Computed properties of CdCo2Ge (Fm-3m)

This crystal was derived from LiCo2Ge (Fm-3m) by replacing Li by Cd.

How was it computed?
We optimised the atoms and lattice with plane-wave r2SCAN in VASP, keeping the symmetry. For comparison we relaxed it with PBEsol (Quantum ESPRESSO), the machine-learned potential PET-OMat-S and SCAN (VASP).

Computing times, on virtual CPUs of a shared Intel Xeon server
Method | k-points | One run
r2SCAN (VASP) | 11×11×11 | not given
r2SCAN (GPAW) | 11×11×11 | 1.8 min on 4 CPUs
PBEsol (Quantum ESPRESSO) | 11×11×11 | not given
SCAN (VASP) | 11×11×11 | not given
PET-OMat-S | n/a | under 1 s on 1 CPU
One run is the wall time to compute the 4-atom cell from scratch, at fixed geometry with those k-points, plus any analysis of its bands, orbitals and charges, which differs between methods.

A machine-learned potential finds that this structure, once disturbed, distorts and gains at least 45 meV per atom. r2SCAN tends to overstate a metal's moments. The Fermi velocity is from interpolated bands, which at times puts it 10 to 20% too low. The density of states is a broadened average over interpolated bands, and can be 20% or more from the value at the Fermi level itself. The spins were started parallel, and another order may lie lower.

Where are the atoms?
Cubic, Fm-3m (No. 225), with a = 5.978 Å
Cd 4b (0, 0, 1/2)
Co 8c (1/4, 1/4, 1/4)
Ge 4a (0, 0, 0)

What does the calculation predict?
Property | r2SCAN | PBEsol | PET-OMat-S | SCAN
Formation energy (eV/atom) | 0.278 | 0.157 | 0.179 | 0.225
Spin moment per atom (μB) | 0.42 | 0.13 | n/a | 0.47
Volume per atom (Å³) | 13.35 | 12.83 | 13.60 | 13.30
Density of states at E_F (states/eV per atom) | 0.67 | 0.72 | n/a | 0.65
Mean Fermi velocity (10⁵ m/s) | 4.5 | 3.0 | n/a | 4.8

It has no band gap in r2SCAN, and the states at the Fermi level are mainly Co d. All-electron LDA (VWN) in the program FLEUR disagrees on the density of states at E_F, giving 0.91 states/eV per atom.

What is known of its stability?
At 0 K, PET-OMat-S finds almost no stiffness against one strain. In r2SCAN it is unstable against its elements.